Relaxed structures: ZrRu

In ZrRu, a fraction x of the Zr atoms was replaced by Al. Every composition used one cell of 6 atoms with 3 of these sites, and the atoms and the lattice relaxed.

ZrRu (Pm-3m), relaxed in PBEsol (VASP):
{"group": "Pm-3m", "cell": {"a": 3.232}, "sites": [["Ru", "1a", 0, 0, 0], ["Zr", "1b", 0.5, 0.5, 0.5]]}

Zr2AlRu3 (P-3m1), relaxed in r2SCAN (VASP):
{"group": "P-3m1", "cell": {"a": 4.517, "c": 5.428}, "sites": [["Al", "1b", 0, 0, 0.5], ["Ru", "1a", 0, 0, 0], ["Ru", "2d", "1/3", "2/3", 0.6711], ["Zr", "2d", "1/3", "2/3", 0.1825]]}

Zr2AlRu3 (P-3m1), relaxed in PBE (SIESTA):
{"group": "P-3m1", "cell": {"a": 4.54, "c": 5.475}, "sites": [["Al", "1b", 0, 0, 0.5], ["Ru", "1a", 0, 0, 0], ["Ru", "2d", "1/3", "2/3", 0.6714], ["Zr", "2d", "1/3", "2/3", 0.1822]]}

ZrAl2Ru3 (P-3m1), relaxed in PBE (SIESTA):
{"group": "P-3m1", "cell": {"a": 4.408, "c": 5.353}, "sites": [["Al", "2d", "1/3", "2/3", 0.1712], ["Ru", "1a", 0, 0, 0], ["Ru", "2d", "1/3", "2/3", 0.6836], ["Zr", "1b", 0, 0, 0.5]]}
